Relaxed structures: LaVO4

Biaxial strain was applied to LaVO4 in the (001) plane. Positive strain is tensile. The atoms and the rest of the lattice relaxed, so that the only stress is the imposed one.

LaVO4 (I41/amd), +0.75% biaxial strain in the (001) plane, relaxed in HSE06 (VASP):
{"group": "I4_1/amd", "origin": 2, "cell": {"a": 7.516, "c": 6.493}, "sites": [["La", "4b", 0, 0.25, 0.375], ["O", "16h", 0, 0.0748, 0.7084], ["V", "4a", 0, 0.25, 0.875]]}

LaVO4 (I41/amd), +0.75% biaxial strain in the (001) plane, relaxed in PBEsol (VASP):
{"group": "I4_1/amd", "origin": 2, "cell": {"a": 7.484, "c": 6.468}, "sites": [["La", "4b", 0, 0.25, 0.375], ["O", "16h", 0, 0.073, 0.7063], ["V", "4a", 0, 0.25, 0.875]]}

LaVO4 (I41/amd), +0.75% biaxial strain in the (001) plane, relaxed in r2SCAN (VASP):
{"group": "I4_1/amd", "origin": 2, "cell": {"a": 7.518, "c": 6.524}, "sites": [["La", "4b", 0, 0.25, 0.375], ["O", "16h", 0, 0.0734, 0.7079], ["V", "4a", 0, 0.25, 0.875]]}

LaVO4 (I41/amd), +1.5% biaxial strain in the (001) plane, relaxed in HSE06 (VASP):
{"group": "I4_1/amd", "origin": 2, "cell": {"a": 7.572, "c": 6.47}, "sites": [["La", "4b", 0, 0.25, 0.375], ["O", "16h", 0, 0.0758, 0.7078], ["V", "4a", 0, 0.25, 0.875]]}

LaVO4 (I41/amd), +1.5% biaxial strain in the (001) plane, relaxed in PBEsol (VASP):
{"group": "I4_1/amd", "origin": 2, "cell": {"a": 7.54, "c": 6.446}, "sites": [["La", "4b", 0, 0.25, 0.375], ["O", "16h", 0, 0.074, 0.7058], ["V", "4a", 0, 0.25, 0.875]]}

LaVO4 (I41/amd), +1.5% biaxial strain in the (001) plane, relaxed in r2SCAN (VASP):
{"group": "I4_1/amd", "origin": 2, "cell": {"a": 7.574, "c": 6.501}, "sites": [["La", "4b", 0, 0.25, 0.375], ["O", "16h", 0, 0.0744, 0.7074], ["V", "4a", 0, 0.25, 0.875]]}

LaVO4 (I41/amd), +2.25% biaxial strain in the (001) plane, relaxed in HSE06 (VASP):
{"group": "I4_1/amd", "origin": 2, "cell": {"a": 7.628, "c": 6.45}, "sites": [["La", "4b", 0, 0.25, 0.375], ["O", "16h", 0, 0.0768, 0.7074], ["V", "4a", 0, 0.25, 0.875]]}

LaVO4 (I41/amd), +2.25% biaxial strain in the (001) plane, relaxed in PBEsol (VASP):
{"group": "I4_1/amd", "origin": 2, "cell": {"a": 7.596, "c": 6.425}, "sites": [["La", "4b", 0, 0.25, 0.375], ["O", "16h", 0, 0.0749, 0.7054], ["V", "4a", 0, 0.25, 0.875]]}

LaVO4 (I41/amd), +2.25% biaxial strain in the (001) plane, relaxed in r2SCAN (VASP):
{"group": "I4_1/amd", "origin": 2, "cell": {"a": 7.63, "c": 6.479}, "sites": [["La", "4b", 0, 0.25, 0.375], ["O", "16h", 0, 0.0754, 0.707], ["V", "4a", 0, 0.25, 0.875]]}

LaVO4 (I41/amd), +2.25% biaxial strain in the (001) plane, other dimensions held, relaxed in HSE06 (VASP):
{"group": "I4_1/amd", "origin": 2, "cell": {"a": 7.628, "c": 6.518}, "sites": [["La", "4b", 0, 0.25, 0.375], ["O", "16h", 0, 0.0771, 0.708], ["V", "4a", 0, 0.25, 0.875]]}

LaVO4 (I41/amd), +2.25% biaxial strain in the (001) plane, other dimensions held, relaxed in PBEsol (VASP):
{"group": "I4_1/amd", "origin": 2, "cell": {"a": 7.596, "c": 6.493}, "sites": [["La", "4b", 0, 0.25, 0.375], ["O", "16h", 0, 0.0752, 0.706], ["V", "4a", 0, 0.25, 0.875]]}

LaVO4 (I41/amd), +2.25% biaxial strain in the (001) plane, other dimensions held, relaxed in r2SCAN (VASP):
{"group": "I4_1/amd", "origin": 2, "cell": {"a": 7.63, "c": 6.549}, "sites": [["La", "4b", 0, 0.25, 0.375], ["O", "16h", 0, 0.0756, 0.7076], ["V", "4a", 0, 0.25, 0.875]]}
